Crystal record: MgAl2Te4 (P-42m)

MgAl2Te4 was derived from MgGa2Te4 (P-42m) by replacing Ga by Al.

The geometry is from r2SCAN (our DFT code, 500 eV cutoff) under symmetry constraints. Single-point runs followed with the hybrid HSE06 (VASP). Values from PBEsol (our DFT code) follow a separate relaxation.

Computing times, on virtual CPUs of a shared AMD EPYC server
Method | k-points | One run
r2SCAN (our DFT code) | 4×4×4 | 37 s on 1 CPU
PBEsol (our DFT code) | 4×4×4 | 19 s on 1 CPU
rSCAN (GPAW) | 4×4×4 | not given
rMGGAC (VASP) | 4×4×4 | not given
HSE06 (VASP) | 2×2×2 | not given
DD-r2SCANH (VASP) | 2×2×2 | not given
One run is the wall time to compute the 7-atom cell from scratch, at fixed geometry with those k-points, plus any analysis of its bands, orbitals and charges, which differs between methods. One run of DD-r2SCANH (VASP) leaves out the run for its permittivity.

Spin-orbit coupling is left out of the properties listed below, though the crystal holds Te. For the thermal conductivity, force constants were fitted to randomly displaced supercells, with k-meshes of their own, for the phonons' Boltzmann equation with three-phonon, four-phonon and isotope scattering. The crystal is perfect, ordered and at its 0 K volume, and conduction and scattering by electrons are left out. With r2SCAN or PBEsol, half of about 90 measured crystals came within a fifth and nine in ten within a factor of 2, not counting the softest and most anharmonic, for which no value is given. A learned potential lacks long-range dipole forces, and is typically 10 to 25% from DFT.

Property | r2SCAN | HSE06 | PBEsol
Band gap (eV) | 2.00 | 2.30 | 1.51
Formation energy (eV/atom) | −0.700 | n/a | −0.509
Volume per atom (Å³) | 32.66 | n/a | 31.62
Mean lattice thermal conductivity at 300 K (W/(m K)) | 7.61 | n/a | 4.69

In r2SCAN the valence edge is mainly Te p; the conduction edge is mainly Al s and Te p.

At 0 K, r2SCAN finds no imaginary vibration at the zone centre.

The crystal is tetragonal (P-42m). Its primitive cell in extended XYZ format, in Å:
7
Lattice="5.9869 0 0 0 5.9869 0 0 0 6.3785" pbc="T T T"
Mg 0 0 0
Al 2.993 0 3.189
Al 0 2.993 3.189
Te 1.61 1.61 1.603
Te 1.61 4.377 4.775
Te 4.377 4.377 1.603
Te 4.377 1.61 4.775